Relaxed structures: AlOF

Sheets with different numbers of (001) layers were taken from layered AlOF, stacked as in the bulk. Each sheet stands free in vacuum, and its atoms and in-plane lattice relaxed.

AlOF (Pmmn), relaxed in PBE+D3(BJ) (GPAW):
{"group": "Pmmn", "origin": 2, "cell": {"a": 2.865, "b": 3.674, "c": 5.721}, "sites": [["Al", "2b", 0.25, 0.75, 0.8524], ["F", "2a", 0.25, 0.25, 0.3526], ["O", "2a", 0.25, 0.25, 0.9126]]}

A sheet of AlOF (Pmmn), 1 layer, relaxed in PBE+D3(BJ) (GPAW):
6
Lattice="2.855 0 0 0 3.6707 0 0 0 17.0236" pbc="T T F"
F 0 0 6.478
Al 1.427 0 7.661
O 1.427 1.835 8.01
O 0 0 9.013
Al 0 1.835 9.362
F 1.427 1.835 10.545

A sheet of AlOF (Pmmn), 2 layers, relaxed in PBE+D3(BJ) (GPAW):
12
Lattice="2.8579 0 0 0 3.6706 0 0 0 22.8273" pbc="T T F"
F 0 0 6.435
Al 1.429 0 7.617
O 1.429 1.835 7.966
O 0 0 8.968
Al 0 1.835 9.316
F 1.429 1.835 10.494
F 0 0 12.333
Al 1.429 0 13.511
O 1.429 1.835 13.859
O 0 0 14.861
Al 0 1.835 15.21
F 1.429 1.835 16.392

A sheet of AlOF (Pmmn), 3 layers, relaxed in PBE+D3(BJ) (GPAW):
18
Lattice="2.8586 0 0 0 3.6699 0 0 0 28.631" pbc="T T F"
F 0 0 6.375
Al 1.429 0 7.557
O 1.429 1.835 7.905
O 0 0 8.908
Al 0 1.835 9.257
F 1.429 1.835 10.434
F 0 0 12.289
Al 1.429 0 13.467
O 1.429 1.835 13.815
O 0 0 14.816
Al 0 1.835 15.164
F 1.429 1.835 16.342
F 0 0 18.197
Al 1.429 0 19.374
O 1.429 1.835 19.723
O 0 0 20.726
Al 0 1.835 21.074
F 1.429 1.835 22.256
